Relaxed structures: Mg2ZnO3

The outermost plane of Mg on both faces of a (10-10) film of Mg2ZnO3 was replaced by Ca, Cu or Cd. The film has 24 atoms in its cell. They relaxed, at the in-plane lattice that an earlier step gave it.

A (10-10) film of Mg2ZnO3, about 10 Å thick ({211} on the underlying cubic axes), relaxed in PBEsol (Quantum ESPRESSO):
24
Lattice="2.9987 0 0 0 7.3102 0 0 0 22.5148" pbc="T T F"
O 0 0.923 6.532
Mg 0 4.708 6.791
Zn 1.499 0.059 7.252
O 1.499 3.663 7.306
Mg 0 2.265 8.049
O 0 5.974 8.227
O 1.499 1.245 9.107
Mg 1.499 4.839 9.183
Zn 0 0.004 9.94
O 0 3.641 9.953
Mg 1.499 2.432 10.782
O 1.499 6.066 10.821
O 0 1.244 11.694
Mg 0 4.878 11.733
O 1.499 3.669 12.562
Zn 1.499 7.307 12.575
Mg 0 2.472 13.331
O 0 6.065 13.408
O 1.499 1.336 14.287
Mg 1.499 5.045 14.466
O 0 3.647 15.209
Zn 0 7.251 15.263
Mg 1.499 2.603 15.724
O 1.499 6.388 15.982

A (10-10) film of Mg2ZnO3, about 10 Å thick ({211} on the underlying cubic axes), with Ca for the outermost Mg, relaxed in PBEsol (Quantum ESPRESSO):
24
Lattice="2.9987 0 0 0 7.3102 0 0 0 22.4565" pbc="T T F"
Ca 0 4.955 6.435
O 0 0.845 6.454
Zn 1.499 0.122 7.346
O 1.499 3.695 7.266
Mg 0 2.354 7.986
O 0 6.014 8.275
O 1.499 1.291 9.044
Mg 1.499 4.839 9.141
Zn 0 0.012 9.935
O 0 3.652 9.925
Mg 1.499 2.444 10.748
O 1.499 6.066 10.823
O 0 1.244 11.634
Mg 0 4.866 11.709
O 1.499 3.659 12.531
Zn 1.499 7.298 12.522
Mg 0 2.471 13.315
O 0 6.02 13.413
O 1.499 1.296 14.182
Mg 1.499 4.956 14.47
Zn 0 7.188 15.111
O 0 3.615 15.191
Ca 1.499 2.355 16.022
O 1.499 6.465 16.003

A (10-10) film of Mg2ZnO3, about 10 Å thick ({211} on the underlying cubic axes), with Cu for the outermost Mg, relaxed in PBEsol (Quantum ESPRESSO):
24
Lattice="2.9987 0 0 0 7.3102 0 0 0 22.4565" pbc="T T F"
O 0 0.918 6.587
Cu 0 4.568 6.754
Zn 1.499 7.27 7.222
O 1.499 3.583 7.318
Mg 0 2.248 8.084
O 0 6.01 8.146
O 1.499 1.228 9.128
Mg 1.499 4.823 9.095
Zn 0 0.007 9.933
O 0 3.639 9.92
Mg 1.499 2.44 10.783
O 1.499 6.055 10.753
O 0 1.255 11.704
Mg 0 4.87 11.674
O 1.499 3.671 12.537
Zn 1.499 7.303 12.523
O 0 6.082 13.329
Mg 0 2.487 13.361
O 1.499 1.301 14.311
Mg 1.499 5.063 14.372
O 0 3.728 15.139
Zn 0 0.04 15.234
Cu 1.499 2.742 15.702
O 1.499 6.392 15.869

A (10-10) film of Mg2ZnO3, about 10 Å thick ({211} on the underlying cubic axes), with Cd for the outermost Mg, relaxed in PBEsol (Quantum ESPRESSO):
24
Lattice="2.9987 0 0 0 7.3102 0 0 0 22.4565" pbc="T T F"
Cd 0 4.71 6.295
O 0 0.943 6.569
Zn 1.499 0.022 7.292
O 1.499 3.575 7.402
Mg 0 2.317 8.087
O 0 6.035 8.16
O 1.499 1.23 9.115
Mg 1.499 4.824 9.074
Zn 0 0.006 9.939
O 0 3.643 9.93
Mg 1.499 2.447 10.785
O 1.499 6.058 10.758
O 0 1.252 11.698
Mg 0 4.863 11.671
O 1.499 3.667 12.526
Zn 1.499 7.304 12.517
O 0 6.08 13.342
Mg 0 2.486 13.383
O 1.499 1.275 14.297
Mg 1.499 4.993 14.37
O 0 3.735 15.055
Zn 0 7.288 15.165
O 1.499 6.368 15.887
Cd 1.499 2.6 16.161
